Monoclinic Sc3NiSi3 from first principles

The starting structure is Materials Project mp-8392.

VASP relaxed the atoms and the lattice in PBE, with PBE PAW potentials (Si, Sc_sv, Ni_pv), a 520 eV cutoff, Gaussian smearing of 0.1 eV and 7×7×2 k-points along the computed cell's own vectors. The spins are collinear and spin–orbit coupling is left out, so no moment has an orbital part. An atom's moment is the part within a sphere round it, so the atoms' moments needn't add up to the cell's.

Computing times, on virtual CPUs of a shared server
Method | k-points | Work | Runs | Total CPU time
PBE (VASP) | 7×7×2 | 1 cell of 14 atoms, relaxed | 6 | 4.4 h
A total includes any relaxation, mostly from another method's geometry, and further runs for band edges, spin states, other properties or references, whose cells and meshes can differ.

The PBE formation energy is against the pure elements, each relaxed by the same method, and has no fitted corrections. In a test on known compounds, such values lay typically 0.05 eV per atom from measured enthalpies, and over 0.18 in one case of ten. It doesn't show whether the crystal is stable against other compounds.

Property | Method and value
Net spin moment of the 14-atom cell | PBE gives 0.00 μB
Formation energy | PBE gives −0.862 eV/atom
Volume | PBE gives 16.80 Å³ per atom

In PBE the state given has no atom with a moment of 0.1 μB or more, and no gap or one of under 0.1 eV. Its spins started with sizes of 1.5 μB on Ni. The crystal was first relaxed from a start with parallel spins, and two other patterns of signs were then tried at that geometry. Both ended with much the same moments as the first. An order that wasn't tried may lie lower. The relaxation kept the symmetry of the atoms and their starting spins. Any distortions of under 0.02 Å were then averaged out.

The crystal is monoclinic (C2/m). Its 14-atom cell in POSCAR format:
Sc3NiSi3
1.0
4.9156 -1.9907 0.0043
4.9156 1.9907 0.0043
-4.4455 0 12.011
Si Sc Ni
6 6 2
Direct
0.0387 0.0387 0.2365
0.1327 0.1327 0.5456
0.8673 0.8673 0.4544
0.8821 0.8821 0.9243
0.9613 0.9613 0.7635
0.1179 0.1179 0.0757
0.3991 0.3991 0.0789
0.5248 0.5248 0.3786
0.2574 0.2574 0.7737
0.4752 0.4752 0.6214
0.6009 0.6009 0.9211
0.7426 0.7426 0.2263
0.7567 0.7567 0.5957
0.2433 0.2433 0.4043

Spin moments in μB, in the same order of atoms:
PBE: 0.00 0.00 0.00 0.00 0.00 0.00 0.00 0.00 0.00 0.00 0.00 0.00 0.00 0.00